Trigonal Eu4HgSnS6 from first principles

Eu4HgSnS6 was derived from Pb4CdSnTe6 (P-3m1; itself made from PbTe by substitution) by replacing Cd by Hg, then replacing Te by S, then replacing Pb by Eu.

How was it computed?
The DFT code relaxed the cell in PBE, with the DFT code's soft PAW datasets, plane waves to 420 eV, Gaussian smearing of 0.1 eV. A copy was also relaxed with the machine-learned potential PET-OMat-S.

Computing times, on virtual CPUs of a shared Intel Xeon (Granite Rapids) server
Method | k-points | One run
PBE | 8×8×2 | 2.8 min on 2 CPUs
r2SCAN | 8×8×2 | 5.2 min on 2 CPUs
PET-OMat-S | n/a | under 1 s on 1 CPU
One run is the wall time to compute the 12-atom cell from scratch, at fixed geometry with those k-points, plus any analysis of its bands, orbitals and charges, which differs between methods.

A machine-learned potential finds that this structure, once disturbed, distorts and gains at least 21 meV per atom. The density of states is a broadened average over interpolated bands, and can be 20% or more from the value at the Fermi level itself. The formation energy's elemental references include the S8 molecule. PBE: Without U the 4f levels lie too near the Fermi level. Bulk Eu4HgSnS6 was computed with parallel spins. At its relaxed geometry under PBE, the lower of two antiparallel starts ends about 20 meV per magnetic atom higher, and no other order was tried.

What does the calculation predict?
Property | Method and value
Formation energy (eV/atom) | PBE gives −1.496, PET-OMat-S gives −1.493
Spin moment per atom (μB) | PBE gives 2.33
Volume per atom (Å³) | PBE gives 25.33, PET-OMat-S gives 25.39
Density of states within 0.4 eV of E_F (states/eV per atom) | PBE gives 1.05

It has no band gap in PBE.

What is known of its stability?
At 0 K, PET-OMat-S finds it unstable against strain.

Where are the atoms?
The crystal is trigonal (P-3m1). Its primitive cell in POSCAR format:
Eu4HgSnS6
1.0
4.1834 0 0
-2.0917 3.6229 0
0 0 20.0564
Hg Sn S Eu
1 1 6 4
Direct
0 0 0
0 0 0.5
0.3333 0.6667 0.4131
0 0 0.2475
0.6667 0.3333 0.0845
0.3333 0.6667 0.9155
0 0 0.7525
0.6667 0.3333 0.5869
0.6667 0.3333 0.3297
0.3333 0.6667 0.1589
0.6667 0.3333 0.8411
0.3333 0.6667 0.6703